Relaxed structures: Ca8PdAu5

One point defect at a time was put into Ca8PdAu5: Au vacancy (site 1 of 2); Ca interstitial. The perfect cell has 28 atoms. Its lattice was held, and the atoms relaxed.

Ca8PdAu5 (I-4), relaxed in r2SCAN (VASP):
{"group": "I-4", "cell": {"a": 9.019, "c": 9.066}, "sites": [["Au", "2d", 0, 0.5, 0.75], ["Au", "8g", 0.1227, 0.2492, 0.3749], ["Ca", "8g", 0.0664, 0.3135, 0.0551], ["Ca", "8g", 0.0694, 0.1802, 0.6949], ["Pd", "2a", 0, 0, 0]]}

Ca8PdAu5 (I-4), relaxed in PBEsol (Quantum ESPRESSO):
{"group": "I-4", "cell": {"a": 8.911, "c": 8.955}, "sites": [["Au", "2d", 0, 0.5, 0.75], ["Au", "8g", 0.1229, 0.2493, 0.3758], ["Ca", "8g", 0.0676, 0.3144, 0.0547], ["Ca", "8g", 0.0699, 0.1793, 0.6967], ["Pd", "2a", 0, 0, 0]]}

Ca8PdAu5 (I-4), relaxed in vdW-DF-C09 (SIESTA):
{"group": "I-4", "cell": {"a": 8.896, "c": 8.959}, "sites": [["Au", "2d", 0, 0.5, 0.75], ["Au", "8g", 0.1225, 0.2496, 0.376], ["Ca", "8g", 0.0688, 0.3143, 0.0534], ["Ca", "8g", 0.0706, 0.1784, 0.6981], ["Pd", "2a", 0, 0, 0]]}

A neutral Au vacancy (site 1 of 2) in Ca8PdAu5 (I-4), 28-atom cell, relaxed in r2SCAN (VASP):
{"group": "P-4", "cell": {"a": 9.019, "c": 9.066}, "sites": [["Au", "1a", 0, 0, 0], ["Au", "4h", 0.1276, 0.7456, 0.625], ["Au", "4h", 0.2518, 0.3782, 0.8642], ["Ca", "4h", 0.0646, 0.6813, 0.9445], ["Ca", "4h", 0.0665, 0.8132, 0.3062], ["Ca", "4h", 0.1818, 0.4305, 0.5475], ["Ca", "4h", 0.3089, 0.4296, 0.1803], ["Pd", "2g", 0, 0.5, 0.2496]]}

A neutral Au vacancy (site 1 of 2) in Ca8PdAu5 (I-4), 28-atom cell, relaxed in PBEsol (Quantum ESPRESSO):
{"group": "P-4", "cell": {"a": 8.911, "c": 8.955}, "sites": [["Au", "1a", 0, 0, 0], ["Au", "4h", 0.126, 0.745, 0.6266], ["Au", "4h", 0.2515, 0.378, 0.8627], ["Ca", "4h", 0.0649, 0.6802, 0.947], ["Ca", "4h", 0.0674, 0.8142, 0.3065], ["Ca", "4h", 0.181, 0.4301, 0.5451], ["Ca", "4h", 0.3098, 0.4283, 0.1797], ["Pd", "2g", 0, 0.5, 0.25]]}

A neutral Au vacancy (site 1 of 2) in Ca8PdAu5 (I-4), 28-atom cell, relaxed in vdW-DF-C09 (SIESTA):
{"group": "P-4", "cell": {"a": 8.896, "c": 8.959}, "sites": [["Au", "1a", 0, 0, 0], ["Au", "4h", 0.124, 0.745, 0.6271], ["Au", "4h", 0.2514, 0.3773, 0.863], ["Ca", "4h", 0.0663, 0.6789, 0.9491], ["Ca", "4h", 0.0682, 0.8143, 0.3057], ["Ca", "4h", 0.1836, 0.4306, 0.543], ["Ca", "4h", 0.3104, 0.4271, 0.1813], ["Pd", "2g", 0, 0.5, 0.2493]]}

A neutral Ca interstitial in Ca8PdAu5 (I-4), 28-atom cell, relaxed in r2SCAN (VASP):
29
Lattice="0 9.019 0 9.019 0 0 0 0 -9.0663" pbc="T T T"
Ca 8.675 2.016 -9.016
Ca 0.172 7.347 -8.808
Ca 3.447 6.153 -7.905
Au 2.414 3.122 -7.784
Ca 8.899 4.648 -7.587
Au 6.393 6.208 -7.339
Ca 5.37 2.886 -6.835
Au 4.537 8.796 -6.607
Ca 1.788 0.565 -5.992
Au 8.344 2.36 -5.997
Au 1.191 6.631 -5.924
Ca 7.412 8.538 -5.74
Ca 1.961 3.793 -4.852
Ca 7.587 5.241 -4.556
Ca 4.382 6.42 -4.628
Pd 5.035 3.713 -3.682
Ca 4.431 0.843 -3.571
Ca 7.637 2.228 -3.16
Au 1.572 1.423 -2.992
Ca 1.215 7.224 -3.036
Au 6.598 7.712 -3.032
Pd 8.591 9.016 -1.758
Au 0.051 4.662 -1.724
Au 3.904 7.11 -1.678
Ca 2.884 3.965 -1.586
Ca 6.26 5.22 -1.238
Au 5.426 2.374 -1.025
Ca 2.876 0.64 -0.36
Ca 6.053 8.654 -0.162

A neutral Ca interstitial in Ca8PdAu5 (I-4), 28-atom cell, relaxed in PBEsol (Quantum ESPRESSO):
29
Lattice="0 8.9112 0 8.9112 0 0 0 0 -8.955" pbc="T T T"
Ca 8.596 1.988 -8.924
Ca 0.183 7.266 -8.715
Ca 3.388 6.063 -7.837
Au 2.369 3.084 -7.688
Ca 8.754 4.6 -7.501
Au 6.289 6.165 -7.215
Ca 5.308 2.849 -6.737
Au 4.511 8.658 -6.526
Ca 1.794 0.561 -5.922
Au 8.278 2.334 -5.918
Au 1.172 6.557 -5.867
Ca 7.363 8.443 -5.635
Ca 1.928 3.758 -4.791
Ca 4.317 6.326 -4.603
Ca 7.499 5.185 -4.481
Pd 4.973 3.669 -3.636
Ca 4.366 0.833 -3.529
Ca 7.515 2.206 -3.119
Ca 1.222 7.146 -3.006
Au 6.459 7.608 -2.979
Au 1.532 1.426 -2.947
Pd 8.465 8.892 -1.76
Au 0.063 4.602 -1.709
Au 3.878 7.026 -1.681
Ca 2.866 3.91 -1.576
Ca 6.19 5.157 -1.2
Au 5.365 2.351 -0.991
Ca 2.854 0.621 -0.355
Ca 5.996 8.556 -0.146

A neutral Ca interstitial in Ca8PdAu5 (I-4), 28-atom cell, relaxed in vdW-DF-C09 (SIESTA):
29
Lattice="0 8.8964 0 8.8964 0 0 0 0 -8.9591" pbc="T T T"
Ca 8.54 1.967 -8.908
Ca 0.237 7.23 -8.741
Ca 3.409 6.043 -7.815
Au 2.378 3.061 -7.652
Ca 8.784 4.583 -7.546
Au 6.3 6.089 -7.249
Ca 5.315 2.876 -6.709
Au 4.493 8.69 -6.549
Ca 1.778 0.575 -5.887
Au 8.296 2.355 -5.894
Au 1.168 6.563 -5.875
Ca 7.354 8.423 -5.714
Ca 1.929 3.798 -4.747
Ca 4.306 6.349 -4.606
Ca 7.482 5.158 -4.522
Pd 4.948 3.692 -3.66
Ca 4.322 0.845 -3.498
Ca 7.428 2.144 -3.134
Ca 1.165 7.148 -3.031
Au 6.489 7.629 -3.033
Au 1.479 1.507 -2.89
Au 0.099 4.494 -1.818
Au 3.819 7 -1.674
Pd 8.447 8.876 -1.721
Ca 2.908 3.923 -1.545
Ca 6.217 5.152 -1.246
Au 5.373 2.337 -0.902
Ca 2.826 0.612 -0.32
Ca 5.981 8.491 -0.168
